Computed properties of ScTaO4 (P-4m2)

ScTaO4 was modelled from YTaO4 (P-4m2; itself made from HfO2 by substitution) by replacing Y by Sc.

Method
We optimised the atoms and lattice with plane-wave PBEsol in VASP, keeping the symmetry. We then ran G0W0@PBE (ABINIT) and r2SCAN (VASP) on the result. For comparison we relaxed it with the machine-learned potential MACE-MPA-0.

Computing times, on virtual CPUs of a shared server
Method | k-points | One run
PBEsol (VASP) | 8×8×5 | not given
r2SCAN (VASP) | 8×8×5 | not given
HSEsol (VASP) | 4×4×3 | not given
G0W0@PBE (ABINIT) | 4×4×2 | 8.5 min on 8 CPUs
MACE-MPA-0 | n/a | under 1 s on 1 CPU
One run is the wall time to compute the 6-atom cell from scratch, at fixed geometry with those k-points, plus any analysis of its bands, orbitals and charges, which differs between methods.

A machine-learned potential finds that this structure, once disturbed, distorts and gains at least 109 meV per atom. The G0W0@PBE gap is rough, as its k-mesh is coarse.

Properties
Property | Method and value
Band gap (eV) | PBEsol gives 2.49, G0W0@PBE gives 3.96, r2SCAN gives 3.00
Formation energy (eV/atom) | PBEsol gives −3.167, MACE-MPA-0 gives −3.213
Volume per atom (Å³) | PBEsol gives 10.42, MACE-MPA-0 gives 10.77
Harmonic-mean hole mass (m_e) | PBEsol gives 1.20, r2SCAN gives 1.21
Mean electronic permittivity | PBEsol gives 6.13
Highest TO phonon at Γ (cm⁻¹) | PBEsol gives 682, MACE-MPA-0 gives 647

In PBEsol the gap is indirect; the valence edge is mainly O p; the conduction edge is mainly Ta d.

Stability
At 0 K, PBEsol finds it unstable, with imaginary vibration at the zone centre (down to 125i cm⁻¹).

Structure
{"space_group": "P-4m2 (No. 115)", "abc_angstrom": [3.486, 3.486, 5.148], "angles": [90, 90, 90], "sites": [["O", "2g", 0.5, 0, 0.2896], ["O", "2g", 0, 0.5, 0.1816], ["Sc", "1c", 0.5, 0.5, 0.5], ["Ta", "1a", 0, 0, 0]]}

Sc has 8 O at 2.05 to 2.39 Å; Ta has 8 O at 1.98 to 2.29 Å.